Relaxed structures: YSe

Biaxial strain was applied to YSe in the (001) plane. Positive strain is tensile. The atoms and the rest of the lattice relaxed, so that the only stress is the imposed one.

YSe (Fm-3m), relaxed in r2SCAN+SOC (VASP):
{"group": "Fm-3m", "cell": {"a": 5.759}, "sites": [["Se", "4b", 0, 0, 0.5], ["Y", "4a", 0, 0, 0]]}

YSe (Fm-3m), -2.4% biaxial strain in the (001) plane, relaxed in r2SCAN (VASP):
{"group": "I4/mmm", "cell": {"a": 3.975, "c": 5.793}, "sites": [["Se", "2b", 0, 0, 0.5], ["Y", "2a", 0, 0, 0]]}

YSe (Fm-3m), -2.4% biaxial strain in the (001) plane, relaxed in PBEsol (VASP):
{"group": "I4/mmm", "cell": {"a": 3.928, "c": 5.719}, "sites": [["Se", "2b", 0, 0, 0.5], ["Y", "2a", 0, 0, 0]]}

YSe (Fm-3m), -2.4% biaxial strain in the (001) plane, relaxed in LDA (GPAW):
{"group": "I4/mmm", "cell": {"a": 3.89, "c": 5.661}, "sites": [["Se", "2b", 0, 0, 0.5], ["Y", "2a", 0, 0, 0]]}

YSe (Fm-3m), -2.4% biaxial strain in the (001) plane, relaxed in r2SCAN+SOC (VASP):
{"group": "I4/mmm", "cell": {"a": 3.975, "c": 5.793}, "sites": [["Se", "2b", 0, 0, 0.5], ["Y", "2a", 0, 0, 0]]}

YSe (Fm-3m), -1.2% biaxial strain in the (001) plane, relaxed in r2SCAN (VASP):
{"group": "I4/mmm", "cell": {"a": 4.024, "c": 5.777}, "sites": [["Se", "2b", 0, 0, 0.5], ["Y", "2a", 0, 0, 0]]}

YSe (Fm-3m), -1.2% biaxial strain in the (001) plane, relaxed in PBEsol (VASP):
{"group": "I4/mmm", "cell": {"a": 3.976, "c": 5.706}, "sites": [["Se", "2b", 0, 0, 0.5], ["Y", "2a", 0, 0, 0]]}

YSe (Fm-3m), -1.2% biaxial strain in the (001) plane, relaxed in LDA (GPAW):
{"group": "I4/mmm", "cell": {"a": 3.938, "c": 5.649}, "sites": [["Se", "2b", 0, 0, 0.5], ["Y", "2a", 0, 0, 0]]}

YSe (Fm-3m), -1.2% biaxial strain in the (001) plane, relaxed in r2SCAN+SOC (VASP):
{"group": "I4/mmm", "cell": {"a": 4.023, "c": 5.776}, "sites": [["Se", "2b", 0, 0, 0.5], ["Y", "2a", 0, 0, 0]]}

YSe (Fm-3m), +1.2% biaxial strain in the (001) plane, relaxed in r2SCAN (VASP):
{"group": "I4/mmm", "cell": {"a": 4.121, "c": 5.741}, "sites": [["Se", "2b", 0, 0, 0.5], ["Y", "2a", 0, 0, 0]]}

YSe (Fm-3m), +1.2% biaxial strain in the (001) plane, relaxed in PBEsol (VASP):
{"group": "I4/mmm", "cell": {"a": 4.073, "c": 5.675}, "sites": [["Se", "2b", 0, 0, 0.5], ["Y", "2a", 0, 0, 0]]}

YSe (Fm-3m), +1.2% biaxial strain in the (001) plane, relaxed in LDA (GPAW):
{"group": "I4/mmm", "cell": {"a": 4.033, "c": 5.623}, "sites": [["Se", "2b", 0, 0, 0.5], ["Y", "2a", 0, 0, 0]]}

YSe (Fm-3m), +1.2% biaxial strain in the (001) plane, relaxed in r2SCAN+SOC (VASP):
{"group": "I4/mmm", "cell": {"a": 4.121, "c": 5.741}, "sites": [["Se", "2b", 0, 0, 0.5], ["Y", "2a", 0, 0, 0]]}

YSe (Fm-3m), +2.4% biaxial strain in the (001) plane, relaxed in r2SCAN (VASP):
{"group": "I4/mmm", "cell": {"a": 4.17, "c": 5.724}, "sites": [["Se", "2b", 0, 0, 0.5], ["Y", "2a", 0, 0, 0]]}

YSe (Fm-3m), +2.4% biaxial strain in the (001) plane, relaxed in PBEsol (VASP):
{"group": "I4/mmm", "cell": {"a": 4.121, "c": 5.66}, "sites": [["Se", "2b", 0, 0, 0.5], ["Y", "2a", 0, 0, 0]]}

YSe (Fm-3m), +2.4% biaxial strain in the (001) plane, relaxed in LDA (GPAW):
{"group": "I4/mmm", "cell": {"a": 4.081, "c": 5.61}, "sites": [["Se", "2b", 0, 0, 0.5], ["Y", "2a", 0, 0, 0]]}

YSe (Fm-3m), +2.4% biaxial strain in the (001) plane, relaxed in r2SCAN+SOC (VASP):
{"group": "I4/mmm", "cell": {"a": 4.17, "c": 5.725}, "sites": [["Se", "2b", 0, 0, 0.5], ["Y", "2a", 0, 0, 0]]}

YSe (Fm-3m), +2.4% biaxial strain in the (001) plane, other dimensions held, relaxed in r2SCAN (VASP):
{"group": "I4/mmm", "cell": {"a": 4.17, "c": 5.759}, "sites": [["Se", "2b", 0, 0, 0.5], ["Y", "2a", 0, 0, 0]]}

YSe (Fm-3m), +2.4% biaxial strain in the (001) plane, other dimensions held, relaxed in PBEsol (VASP):
{"group": "I4/mmm", "cell": {"a": 4.121, "c": 5.691}, "sites": [["Se", "2b", 0, 0, 0.5], ["Y", "2a", 0, 0, 0]]}

YSe (Fm-3m), +2.4% biaxial strain in the (001) plane, other dimensions held, relaxed in LDA (GPAW):
{"group": "I4/mmm", "cell": {"a": 4.081, "c": 5.636}, "sites": [["Se", "2b", 0, 0, 0.5], ["Y", "2a", 0, 0, 0]]}

YSe (Fm-3m), +2.4% biaxial strain in the (001) plane, other dimensions held, relaxed in r2SCAN+SOC (VASP):
{"group": "I4/mmm", "cell": {"a": 4.17, "c": 5.759}, "sites": [["Se", "2b", 0, 0, 0.5], ["Y", "2a", 0, 0, 0]]}
